Orthorhombic Ag3Mg5 from first principles

This crystal was modelled from Ag3Al5 (Amm2; itself made from Al by substitution) by replacing Al by Mg.

The geometry is from PBEsol (GPAW, 550 eV cutoff) under symmetry constraints. Values from the machine-learned potential PET-OMat-S follow a separate relaxation.

Computing times, on virtual CPUs of a shared server
Method | k-points | Work | Runs | Total CPU time
PBEsol (GPAW) | 13×6×6 | 6 cells of 8 atoms, relaxed | 50 | 5.8 h
This crystal was computed as one of a series. A total includes any relaxation, mostly from another method's geometry, and further runs for band edges, spin states, other properties or references, whose cells and meshes can differ.

The cell's proportions changed by 44% as it relaxed. In a related crystal, the density of states at E_F still moved on a denser k-mesh. The density of states is a broadened average over interpolated bands, and can be 20% or more from the value at the Fermi level itself.

Orthorhombic, Amm2 (No. 38), with a = 3.480 Å, b = 6.655 Å, c = 13.048 Å
Mg 4e (1/2, 0.241, 0.1165), 2a (0, 0, 0.7656), 2a (0, 0, 0.4876), 2a (0, 0, 0.2614)
Ag 2a (0, 0, 0.9991), 4e (1/2, 0.251, 0.3765)

At 0 K, PET-OMat-S finds no imaginary vibration in a supercell of 16 atoms.

Formation energy (eV/atom): PBEsol gives −0.137, PET-OMat-S gives −0.137
Volume per atom (Å³): PBEsol gives 18.89, PET-OMat-S gives 19.64
Bulk modulus (GPa): PET-OMat-S gives 51
Density of states at E_F (states/eV per atom): PBEsol gives 0.28

It has no band gap in PBEsol, and the states at the Fermi level are mainly Ag p, Ag d and Mg p.